Hexagonal EuIn2As2 from first principles

The starting structure is Crystallography Open Database 4306483.

Method
VASP relaxed the atoms and the lattice in PBE+U, with PBE PAW potentials (As, In_d, Eu), a 520 eV cutoff, Gaussian smearing of 0.1 eV, U = 6 eV on Eu f and 7×7×2 k-points along the computed cell's own vectors. The spins are collinear and spin–orbit coupling is left out, so no moment has an orbital part. An atom's moment is the part within a sphere round it, so the atoms' moments needn't add up to the cell's. In a test, a search of spin orders like the one below ended with antiparallel spins for three in four known antiferromagnets, and with parallel ones for seven in eight ferromagnets.

Computing times, on virtual CPUs of a shared server
Method | k-points | Work | Runs | Total CPU time
PBE+U (VASP) | 7×7×2 | 1 cell of 10 atoms, relaxed | 6 | 18 h
A total includes any relaxation, mostly from another method's geometry, and further runs for band edges, spin states, other properties or references, whose cells and meshes can differ.

The PBE+U formation energy is against the pure elements, each relaxed by the same method, and has no fitted corrections. In a test on known compounds, such values lay typically 0.05 eV per atom from measured enthalpies, and over 0.18 in one case of ten. It doesn't show whether the crystal is stable against other compounds.

Results
Net spin moment of the 10-atom cell: PBE+U gives 14.00 μB
Formation energy: PBE+U gives −0.620 eV/atom
Volume: PBE+U gives 28.96 Å³ per atom

In PBE+U the state given has parallel spins, and a gap at the computed k-points. Its spins started with sizes of 7 μB on Eu. The crystal was first relaxed from a start with parallel spins, and two other patterns of signs were then tried at that geometry. The first state is the one given. The nearest other had antiparallel spins that cancel, and lay within 1 meV per atom of Eu of it, above or below. So small a difference leaves the true order open. The relaxation kept the symmetry of the atoms and their starting spins. Any distortions of under 0.02 Å were then averaged out.

Structure
The crystal is hexagonal (P63/mmc). Its 10-atom cell in JSON:
{"lattice_angstrom": [[4.2919, 0.0, 0.0], [-2.146, 3.7169, 0.0], [0.0, 0.0, 18.1546]], "species": ["As", "As", "As", "As", "In", "In", "In", "In", "Eu", "Eu"], "fractional": [[0.3333, 0.6667, 0.3933], [0.6667, 0.3333, 0.8933], [0.3333, 0.6667, 0.1067], [0.6667, 0.3333, 0.6067], [0.6667, 0.3333, 0.3279], [0.3333, 0.6667, 0.8279], [0.6667, 0.3333, 0.1721], [0.3333, 0.6667, 0.6721], [0.0, 0.0, 0.5], [0.0, 0.0, 0.0]]}

Spin moments in μB, in the same order of atoms:
PBE+U: −0.02 −0.02 −0.02 −0.02 −0.01 −0.01 −0.01 −0.01 6.74 6.74

Experiment
The measured lattice constant a is 4.2068 Å at 150 K (Zhang et al., 2020; the middle of 3 reports), while PBE+U gives 4.292 Å. The measured lattice constant c is 17.889 Å (Toliński et al., 2023; the middle of 3 reports), while PBE+U gives 18.155 Å. The measured saturation moment per atom is 1.38 μB at 2 K (Toliński et al., 2023; the middle of 3 reports; it includes the orbital moment), while PBE+U gives 1.40 μB. The measured magnetic order is antiferromagnetic at 6 K (Riberolles et al., 2021).